Relaxed structures: Y5Ge6

The amount of Ga in Y5Ge6 was varied, by putting it in place of one Ge atom (9-fold site) in cells of 22 and 11 atoms. In each cell the atoms and the lattice relaxed.

Y5Ge6 (Cmmm), relaxed in r2SCAN+D3(BJ)-ATM:
{"group": "Cmmm", "cell": {"a": 3.963, "b": 28.922, "c": 4.237}, "sites": [["Ge", "4i", 0, 0.2813, 0], ["Ge", "4j", 0, 0.0998, 0.5], ["Ge", "4j", 0, 0.4581, 0.5], ["Y", "2a", 0, 0, 0], ["Y", "4i", 0, 0.3854, 0], ["Y", "4j", 0, 0.1991, 0.5]]}

Y5Ge6 (Cmmm), relaxed in HISS:
{"group": "Cmmm", "cell": {"a": 3.924, "b": 28.859, "c": 4.286}, "sites": [["Ge", "4i", 0, 0.2807, 0], ["Ge", "4j", 0, 0.0996, 0.5], ["Ge", "4j", 0, 0.4578, 0.5], ["Y", "2a", 0, 0, 0], ["Y", "4i", 0, 0.3859, 0], ["Y", "4j", 0, 0.1989, 0.5]]}

Y5Ge6 (Cmmm), relaxed in HSE06:
{"group": "Cmmm", "cell": {"a": 3.945, "b": 28.964, "c": 4.279}, "sites": [["Ge", "4i", 0, 0.2809, 0], ["Ge", "4j", 0, 0.1, 0.5], ["Ge", "4j", 0, 0.4578, 0.5], ["Y", "2a", 0, 0, 0], ["Y", "4i", 0, 0.3858, 0], ["Y", "4j", 0, 0.199, 0.5]]}

Ga substituting for Ge (9-fold site) in Y5Ge6 (Cmmm), 8.33% Ga, relaxed in r2SCAN (doubtful: the cells may differ in a second way, such as a distortion that only some of them made, so their differences needn't come from the stated change):
22
Lattice="3.9856 -0.0747 4.2698 -3.9856 0.0747 4.2698 2.2653 -14.6249 0" pbc="T T T"
Ge 4.037 -13.43 2.135
Ge 2.036 -11.7 2.134
Y 2.105 -8.813 2.108
Y 0.162 -5.817 2.135
Ge 0.226 -2.916 2.135
Ge -1.776 -1.186 2.135
Y 4.064 -11.31 4.27
Y 0.081 -11.234 4.27
Ge 0.156 -8.175 4.27
Ge 4.075 -8.249 4.27
Ga 2.144 -6.479 4.27
Ge -1.841 -6.349 4.27
Y 2.181 -3.389 4.27
Y -1.803 -3.312 4.27
Y 0.006 -0.01 4.27
Y -3.976 0.056 4.27
Ge 4.037 -13.43 6.404
Ge 2.036 -11.7 6.406
Y 2.105 -8.813 6.432
Y 0.162 -5.817 6.404
Ge 0.226 -2.916 6.404
Ge -1.776 -1.186 6.405

Ga substituting for Ge (9-fold site) in Y5Ge6 (Cmmm), 8.33% Ga, relaxed in PBEsol:
22
Lattice="3.9446 -0.0036 4.2121 -3.9446 0.0036 4.2121 1.9856 -14.3916 0" pbc="T T T"
Y 0 -0.005 0
Ge 0.004 -13.178 2.106
Ge 1.976 -11.523 2.108
Y 1.978 -8.672 2.082
Y 0.009 -5.727 2.107
Ge 0.009 -2.865 2.107
Ge 1.98 -1.212 2.104
Y 1.985 -14.388 4.212
Y 0.004 -11.082 4.212
Y 3.951 -11.085 4.212
Ge 0.036 -8.066 4.212
Ge 3.92 -8.073 4.212
Ge -1.964 -6.303 4.212
Ga 1.981 -6.342 4.212
Y -1.965 -3.305 4.212
Y 1.98 -3.305 4.212
Ge 0.004 -13.178 6.319
Ge 1.976 -11.523 6.316
Y 1.978 -8.672 6.342
Y 0.009 -5.727 6.318
Ge 0.009 -2.865 6.317
Ge 1.98 -1.212 6.32

Ga substituting for Ge (9-fold site) in Y5Ge6 (Cmmm), 8.33% Ga, relaxed in r2SCAN+D3(BJ)-ATM (doubtful: the cells may differ in a second way, such as a distortion that only some of them made, so their differences needn't come from the stated change):
22
Lattice="3.9711 -0.0711 4.252 -3.9711 0.0711 4.252 2.2452 -14.5547 0" pbc="T T T"
Ge 4.021 -13.368 2.126
Ge 2.027 -11.65 2.126
Y 2.093 -8.774 2.1
Y 0.154 -5.786 2.126
Ge 0.216 -2.897 2.127
Ge -1.78 -1.181 2.126
Y 4.047 -11.252 4.252
Y 0.078 -11.18 4.252
Ge 4.055 -8.207 4.252
Ge 0.15 -8.137 4.252
Ga 2.13 -6.445 4.252
Ge -1.842 -6.322 4.252
Y 2.166 -3.373 4.252
Y -1.805 -3.3 4.252
Y 0.004 -0.004 4.252
Y -3.963 0.059 4.252
Ge 4.021 -13.368 6.378
Ge 2.027 -11.65 6.378
Y 2.093 -8.774 6.404
Y 0.154 -5.786 6.378
Ge 0.216 -2.897 6.377
Ge -1.78 -1.181 6.378

Ga substituting for Ge (9-fold site) in Y5Ge6 (Cmmm), 8.33% Ga, relaxed in HISS (doubtful: the cells may differ in a second way, such as a distortion that only some of them made, so their differences needn't come from the stated change):
22
Lattice="3.9573 -0.0793 4.2788 -3.9573 0.0793 4.2788 2.2671 -14.5693 0" pbc="T T T"
Ge 4.013 -13.375 2.14
Ge 2.023 -11.663 2.138
Y 2.096 -8.784 2.115
Y 0.173 -5.789 2.14
Ge 0.241 -2.896 2.139
Ge -1.75 -1.182 2.14
Y 4.039 -11.277 4.279
Y 0.089 -11.197 4.279
Ge 4.058 -8.21 4.279
Ge 0.158 -8.131 4.279
Ga 2.14 -6.462 4.279
Ge -1.818 -6.341 4.279
Y 2.176 -3.367 4.279
Y -1.779 -3.29 4.279
Y 0.005 -0.016 4.279
Y -3.946 0.056 4.279
Ge 4.013 -13.375 6.418
Ge 2.023 -11.663 6.42
Y 2.096 -8.784 6.442
Y 0.173 -5.789 6.418
Ge 0.241 -2.896 6.418
Ge -1.75 -1.182 6.418

Ga substituting for Ge (9-fold site) in Y5Ge6 (Cmmm), 8.33% Ga, relaxed in HSE06 (doubtful: the cells may differ in a second way, such as a distortion that only some of them made, so their differences needn't come from the stated change):
22
Lattice="3.9737 -0.0751 4.2731 -3.9737 0.0751 4.2731 2.2603 -14.6104 0" pbc="T T T"
Ge 4.024 -13.415 2.137
Ge 2.029 -11.69 2.135
Y 2.1 -8.809 2.112
Y 0.163 -5.807 2.137
Ge 0.228 -2.911 2.137
Ge -1.768 -1.186 2.138
Y 4.052 -11.301 4.273
Y 0.083 -11.226 4.273
Ge 0.152 -8.163 4.273
Ge 4.068 -8.237 4.273
Ga 2.14 -6.472 4.273
Ge -1.834 -6.354 4.273
Y 2.175 -3.379 4.273
Y -1.797 -3.307 4.273
Y 0.003 -0.01 4.273
Y -3.966 0.056 4.273
Ge 4.024 -13.415 6.409
Ge 2.029 -11.69 6.411
Y 2.1 -8.809 6.434
Y 0.163 -5.807 6.409
Ge 0.228 -2.911 6.409
Ge -1.768 -1.186 6.409

Ga substituting for Ge (9-fold site) in Y5Ge6 (Cmmm), 16.7% Ga, relaxed in r2SCAN:
11
Lattice="-3.9892 0 0 0 0 -4.2627 -1.9946 -14.5683 0" pbc="T T T"
Ge -3.989 -13.347 -2.131
Ge -1.995 -11.656 -2.131
Y -1.995 -8.783 -2.131
Y -3.989 -5.795 -2.131
Ge -3.989 -2.901 -2.131
Ge -1.995 -1.214 -2.131
Y -3.989 -11.23 0
Ge -3.989 -8.139 0
Ga -1.995 -6.439 0
Y -1.995 -3.332 0
Y -3.989 -0.005 0

Ga substituting for Ge (9-fold site) in Y5Ge6 (Cmmm), 16.7% Ga, relaxed in PBEsol:
11
Lattice="-3.9583 0 0 0 0 -4.2051 -1.9791 -14.4207 0" pbc="T T T"
Ge -3.958 -13.208 -2.103
Ge -1.979 -11.55 -2.103
Y -1.979 -8.7 -2.103
Y -3.958 -5.731 -2.103
Ge -3.958 -2.863 -2.103
Ge -1.979 -1.208 -2.103
Y -3.958 -11.105 0
Ge -3.958 -8.06 0
Ga -1.979 -6.366 0
Y -1.979 -3.308 0
Y 0 -0.003 0

Ga substituting for Ge (9-fold site) in Y5Ge6 (Cmmm), 16.7% Ga, relaxed in r2SCAN+D3(BJ)-ATM:
11
Lattice="-3.974 0 0 0 0 -4.2469 -1.987 -14.5034 0" pbc="T T T"
Ge -3.974 -13.287 -2.123
Ge -1.987 -11.611 -2.123
Y -1.987 -8.747 -2.123
Y -3.974 -5.766 -2.123
Ge -3.974 -2.881 -2.123
Ge -1.987 -1.209 -2.123
Y -3.974 -11.177 0
Ge -3.974 -8.104 0
Ga -1.987 -6.409 0
Y -1.987 -3.321 0
Y -3.974 -0.005 0

Ga substituting for Ge (9-fold site) in Y5Ge6 (Cmmm), 16.7% Ga, relaxed in HISS:
11
Lattice="-3.9514 0 0 0 0 -4.2876 -1.9757 -14.4802 0" pbc="T T T"
Ge -3.951 -13.257 -2.144
Ge -1.976 -11.601 -2.144
Y -1.976 -8.737 -2.144
Y -3.951 -5.754 -2.144
Ge -3.951 -2.862 -2.144
Ge -1.976 -1.21 -2.144
Y -3.951 -11.176 0
Ge -3.951 -8.089 0
Ga -1.976 -6.41 0
Y -1.976 -3.296 0
Y -3.951 -0.008 0

Ga substituting for Ge (9-fold site) in Y5Ge6 (Cmmm), 16.7% Ga, relaxed in HSE06:
11
Lattice="-3.9753 0 0 0 0 -4.2722 -1.9877 -14.5475 0" pbc="T T T"
Ge -3.975 -13.323 -2.136
Ge -1.988 -11.645 -2.136
Y -1.988 -8.776 -2.136
Y -3.975 -5.783 -2.136
Ge -3.975 -2.89 -2.136
Ge -1.988 -1.215 -2.136
Y -3.975 -11.219 0
Ge -3.975 -8.131 0
Ga -1.988 -6.432 0
Y -1.988 -3.32 0
Y -3.975 -0.005 0
